Relaxed structures: RbScSnBr6

In RbScSnBr6, every Sc atom was replaced by Y, In or La. Each began in the structure of RbScSnBr6, and the atoms and the lattice relaxed within its symmetry.

RbScSnBr6 (P312), relaxed in PBEsol:
{"group": "P312", "cell": {"a": 7.289, "c": 7.343}, "sites": [["Br", "6l", 0.0312, 0.3831, 0.2889], ["Rb", "1a", 0, 0, 0], ["Sc", "1d", "1/3", "2/3", 0.5], ["Sn", "1f", "2/3", "1/3", 0.5]]}

RbScSnBr6 (P312), relaxed in r2SCAN+SOC:
{"group": "P312", "cell": {"a": 7.366, "c": 7.378}, "sites": [["Br", "6l", 0.0314, 0.383, 0.2883], ["Rb", "1a", 0, 0, 0], ["Sc", "1d", "1/3", "2/3", 0.5], ["Sn", "1f", "2/3", "1/3", 0.5]]}

RbYSnBr6 (P312), relaxed in PBEsol:
{"group": "P312", "cell": {"a": 7.461, "c": 7.305}, "sites": [["Br", "6l", 0.0174, 0.3788, 0.2782], ["Rb", "1a", 0, 0, 0], ["Sn", "1f", "2/3", "1/3", 0.5], ["Y", "1d", "1/3", "2/3", 0.5]]}

RbYSnBr6 (P312), relaxed in r2SCAN+SOC:
{"group": "P312", "cell": {"a": 7.541, "c": 7.337}, "sites": [["Br", "6l", 0.0176, 0.3783, 0.2777], ["Rb", "1a", 0, 0, 0], ["Sn", "1f", "2/3", "1/3", 0.5], ["Y", "1d", "1/3", "2/3", 0.5]]}

RbInSnBr6 (P312), relaxed in r2SCAN+SOC:
{"group": "P312", "cell": {"a": 7.427, "c": 7.386}, "sites": [["Br", "6l", 0.0296, 0.3825, 0.285], ["In", "1d", "1/3", "2/3", 0.5], ["Rb", "1a", 0, 0, 0], ["Sn", "1f", "2/3", "1/3", 0.5]]}

RbLaSnBr6 (P312), relaxed in PBEsol:
{"group": "P312", "cell": {"a": 7.657, "c": 7.215}, "sites": [["Br", "6l", 0.003, 0.3722, 0.2698], ["La", "1d", "1/3", "2/3", 0.5], ["Rb", "1a", 0, 0, 0], ["Sn", "1f", "2/3", "1/3", 0.5]]}

RbLaSnBr6 (P312), relaxed in r2SCAN+SOC:
{"group": "P312", "cell": {"a": 7.741, "c": 7.254}, "sites": [["Br", "6l", 0.0029, 0.3712, 0.269], ["La", "1d", "1/3", "2/3", 0.5], ["Rb", "1a", 0, 0, 0], ["Sn", "1f", "2/3", "1/3", 0.5]]}

RbYSnBr6 (P312), held on the lattice of RbScSnBr6, relaxed in r2SCAN:
{"group": "P312", "cell": {"a": 7.366, "c": 7.377}, "sites": [["Br", "6l", 0.0168, 0.374, 0.2755], ["Rb", "1a", 0, 0, 0], ["Sn", "1f", "2/3", "1/3", 0.5], ["Y", "1d", "1/3", "2/3", 0.5]]}

RbYSnBr6 (P312), held on the lattice of RbScSnBr6, relaxed in PBEsol:
{"group": "P312", "cell": {"a": 7.289, "c": 7.343}, "sites": [["Br", "6l", 0.0168, 0.3746, 0.2757], ["Rb", "1a", 0, 0, 0], ["Sn", "1f", "2/3", "1/3", 0.5], ["Y", "1d", "1/3", "2/3", 0.5]]}

RbYSnBr6 (P312), held on the lattice of RbScSnBr6, relaxed in r2SCAN+SOC:
{"group": "P312", "cell": {"a": 7.366, "c": 7.376}, "sites": [["Br", "6l", 0.0168, 0.374, 0.2754], ["Rb", "1a", 0, 0, 0], ["Sn", "1f", "2/3", "1/3", 0.5], ["Y", "1d", "1/3", "2/3", 0.5]]}
